Computed properties of La4Pt2Pd2As3P (Imm2)

La4Pt2Pd2As3P was built from La2PtPdP2 (P-6m2) by replacing 75% of the P by As in an ordered pattern.

How was it computed?
r2SCAN: meta-GGA DFT (VASP), gave the structure
PBEsol: plane-wave DFT (VASP), relaxed for itself
MACE-MPA-0: machine-learned potential, relaxed for itself

Computing times, on virtual CPUs of a shared Intel Xeon server
Method | k-points | One run
r2SCAN (VASP) | 8×8×8 | 21 min on 16 CPUs
PBEsol (VASP) | 8×8×8 | 3.5 min on 16 CPUs
HSE06 (VASP) | 4×4×4 | 69 min on 16 CPUs
MACE-MPA-0 | n/a | under 1 s on 1 CPU
One run is the wall time to compute the 12-atom cell from scratch, at fixed geometry with those k-points, plus any analysis of its bands, orbitals and charges, which differs between methods.

The formation energy's elemental references include orthorhombic P.

Where are the atoms?
The crystal is orthorhombic (Imm2). Its primitive cell in POSCAR format:
La4Pt2Pd2As3P
1.0
-4.3541 0 0
0 7.5528 0
2.1771 -3.7764 -8.0914
As P Pd La Pt
3 1 2 4 2
Direct
0.7507 0.0838 0.5014
0.2493 0.5824 0.4986
0.5 0.1648 0
0 0.6693 0
0 0.3455 0
0.5 0.823 0
0.8755 0.8722 0.751
0.3765 0.3791 0.7531
0.6235 0.626 0.2469
0.1245 0.1213 0.249
0.2506 0.9169 0.5012
0.7494 0.4157 0.4988

What is known of its stability?
At 0 K, MACE-MPA-0 finds no imaginary vibration in a supercell of 24 atoms. Its r2SCAN energy of mixing from La2PtPdP2 and La2PtPdAs2 in the P-6m2 structure is +5 meV/atom.

What does the calculation predict?
Property | r2SCAN | PBEsol | MACE-MPA-0
Formation energy (eV/atom) | −1.460 | −1.303 | −1.305
Volume per atom (Å³) | 22.17 | 21.46 | 22.54
Bulk modulus (GPa) | n/a | n/a | 96

It has no band gap in r2SCAN.